Relaxed structures: Fe5Co

The amount of Cu in strained Fe5Co was varied, by putting it in place of one Fe atom (site 3 of 3) in cells of 24 and 6 atoms. In each cell the atoms and the lattice normal to the strained plane relaxed.

Fe5Co (P-3m1), under -0.8% of biaxial strain in the (0001) plane ({111} on the underlying cubic axes), spin-polarized, relaxed in PBE (VASP):
{"group": "P-3m1", "cell": {"a": 2.466, "c": 12.307}, "sites": [["Co", "1a", 0, 0, 0], ["Fe", "1b", 0, 0, 0.5], ["Fe", "2d", "1/3", "2/3", 0.1672], ["Fe", "2d", "1/3", "2/3", 0.6613]]}

Cu substituting for Fe (site 3 of 3) in Fe5Co (P-3m1), under -0.8% of biaxial strain in the (0001) plane ({111} on the underlying cubic axes), 20% Cu, spin-polarized, relaxed in PBE (VASP) (doubtful):
6
Lattice="-1.2329 2.1355 0 -1.2329 -2.1355 0 0 0 12.8093" pbc="T T T"
Co 0 0 0
Fe -1.233 -0.712 2.073
Fe -1.233 0.712 4.235
Cu 0 0 6.405
Fe -1.233 -0.712 8.574
Fe -1.233 0.712 10.736

Cu substituting for Fe (site 3 of 3) in Fe5Co (P-3m1), under -0.8% of biaxial strain in the (0001) plane ({111} on the underlying cubic axes), 20% Cu, spin-polarized, relaxed in r2SCAN (GPAW):
6
Lattice="-1.2329 2.1355 0 -1.2329 -2.1355 0 0 0 12.9242" pbc="T T T"
Co 0 0 0
Fe -1.233 -0.712 2.115
Fe -1.233 0.712 4.295
Cu 0 0 6.462
Fe -1.233 -0.712 8.629
Fe -1.233 0.712 10.809
